Relaxed structures: CaY2Pd

Films of CaY2Pd with (110) faces were cut to different thicknesses. Each has the bulk's composition, and bare surfaces. Indices refer to the conventional cell of the ordered crystal (P4/mmm). The in-plane lattice was held at the bulk's, and all atoms relaxed.

The (110) surface of CaY2Pd (P4/mmm), 5.0 Å film, relaxed in r2SCAN:
8
Lattice="9.2611 0 0 0 5.0589 0 0 0 15.4881" pbc="T T F"
Ca 0 2.529 6.447
Y 2.948 0 6.515
Y 6.313 0 6.515
Pd 4.631 2.529 6.799
Pd 4.631 0 8.689
Ca 0 0 9.041
Y 2.948 2.529 8.973
Y 6.313 2.529 8.973

The (110) surface of CaY2Pd (P4/mmm), 5.0 Å film, relaxed in PBEsol:
8
Lattice="9.0432 0 0 0 5.0013 0 0 0 15.4881" pbc="T T F"
Y 2.859 0 6.52
Y 6.184 0 6.52
Ca 0 2.501 6.463
Pd 4.522 2.501 6.809
Pd 4.522 0 8.679
Ca 0 0 9.025
Y 2.859 2.501 8.968
Y 6.184 2.501 8.968

The (110) surface of CaY2Pd (P4/mmm), 7.5 Å film, relaxed in r2SCAN:
12
Lattice="9.2611 0 0 0 5.0589 0 0 0 17.9763" pbc="T T F"
Ca 0 2.529 6.242
Y 2.995 0 6.561
Y 6.266 0 6.561
Pd 4.631 2.529 6.769
Ca 0 0 8.988
Pd 4.631 0 8.988
Y 2.887 2.529 8.988
Y 6.374 2.529 8.988
Pd 4.631 2.529 11.207
Y 2.995 0 11.415
Y 6.266 0 11.415
Ca 0 2.529 11.734

The (110) surface of CaY2Pd (P4/mmm), 7.5 Å film, relaxed in PBEsol:
12
Lattice="9.0432 0 0 0 5.0013 0 0 0 17.9763" pbc="T T F"
Ca 0 2.501 6.274
Y 2.911 0 6.587
Y 6.132 0 6.587
Pd 4.522 2.501 6.795
Ca 0 0 8.988
Pd 4.522 0 8.988
Y 2.781 2.501 8.988
Y 6.263 2.501 8.988
Pd 4.522 2.501 11.181
Y 2.911 0 11.39
Y 6.132 0 11.39
Ca 0 2.501 11.702

The (110) surface of CaY2Pd (P4/mmm), 10.0 Å film, relaxed in r2SCAN:
16
Lattice="9.2611 0 0 0 5.0589 0 0 0 20.4644" pbc="T T F"
Ca 0 2.529 6.206
Y 2.99 0 6.509
Y 6.271 0 6.509
Pd 4.631 2.529 6.757
Ca 0 0 8.855
Pd 4.631 0 8.852
Y 2.951 2.529 9.009
Y 6.311 2.529 9.009
Y 2.951 0 11.455
Y 6.311 0 11.455
Ca 0 2.529 11.61
Pd 4.631 2.529 11.612
Pd 4.631 0 13.708
Y 2.99 2.529 13.956
Y 6.271 2.529 13.956
Ca 0 0 14.259

The (110) surface of CaY2Pd (P4/mmm), 10.0 Å film, relaxed in PBEsol:
16
Lattice="9.0432 0 0 0 5.0013 0 0 0 20.4644" pbc="T T F"
Ca 0 2.501 6.271
Y 2.904 0 6.536
Y 6.14 0 6.536
Pd 4.522 2.501 6.781
Ca 0 0 8.877
Pd 4.522 0 8.852
Y 2.862 2.501 9.023
Y 6.182 2.501 9.023
Y 2.862 0 11.442
Y 6.182 0 11.442
Ca 0 2.501 11.588
Pd 4.522 2.501 11.613
Pd 4.522 0 13.683
Y 2.904 2.501 13.928
Y 6.14 2.501 13.928
Ca 0 0 14.194
